Crystal record: InGaAl3Sb5 (R3m)

InGaAl3Sb5 was derived from InGaAl3P5 (R3m; itself made from AlP by substitution) by replacing P by Sb.

The geometry is from r2SCAN (our DFT code, 500 eV cutoff) under symmetry constraints. Single-point runs followed with the hybrid HSE06 (our DFT code).

Computing times, on virtual CPUs of a shared AMD EPYC server
Method | k-points | One run
r2SCAN (our DFT code) | 6×6×6 | 2.1 min on 1 CPU
HLE17 (VASP) | 6×6×6 | not given
r2SCAN+rVV10 (our DFT code) | 6×6×6 | 52 s on 1 CPU
HISS (our DFT code) | 4×4×4 | 1.7 min on 2 CPUs
HSE06 (our DFT code) | 4×4×4 | 84 s on 2 CPUs
One run is the wall time to compute the 10-atom cell from scratch, at fixed geometry with those k-points, plus any analysis of its bands, orbitals and charges, which differs between methods.

Spin-orbit coupling is left out of the properties listed below, though the crystal holds Sb. For the thermal conductivity, force constants were fitted to randomly displaced supercells, with k-meshes of their own, for the phonons' Boltzmann equation with three-phonon, four-phonon and isotope scattering. The crystal is perfect, ordered and at its 0 K volume, and conduction and scattering by electrons are left out. With r2SCAN or PBEsol, half of about 90 measured crystals came within a fifth and nine in ten within a factor of 2, not counting the softest and most anharmonic, for which no value is given. A random alloy can conduct several times less than an ordered one, and tens of times less if its masses differ widely. A learned potential lacks long-range dipole forces, and is typically 10 to 25% from DFT.

The crystal is trigonal, R3m (No. 160, hexagonal axes), with a = 4.414 Å, c = 54.122 Å. Its sites are Al 3a (0, 0, 0.4019), 3a (0, 0, 0.8007), 3a (0, 0, 0.1996); Sb 3a (0, 0, 0.3528), 3a (0, 0, 0.7512), 3a (0, 0, 0.1501), 3a (0, 0, 0.5489), 3a (0, 0, 0.9473); Ga 3a (0, 0, 0.5981); In 3a (0, 0, 0.9994).

At 0 K, r2SCAN finds no imaginary vibration at the zone centre.

Property | r2SCAN | HSE06
Band gap (eV) | 0.47 | 0.81
Formation energy (eV/atom) | −0.241 | n/a
Volume per atom (Å³) | 30.44 | n/a
Mean lattice thermal conductivity at 300 K (W/(m K)) | 18.9 | n/a

In r2SCAN the gap is direct; the valence edge is mainly Sb p; the conduction edge is mainly Ga s and Sb s. AM05 in the program Quantum ESPRESSO disagrees on the band gap, giving 0.11 eV. PBEsol in our DFT code disagrees on the band gap, giving 0.13 eV.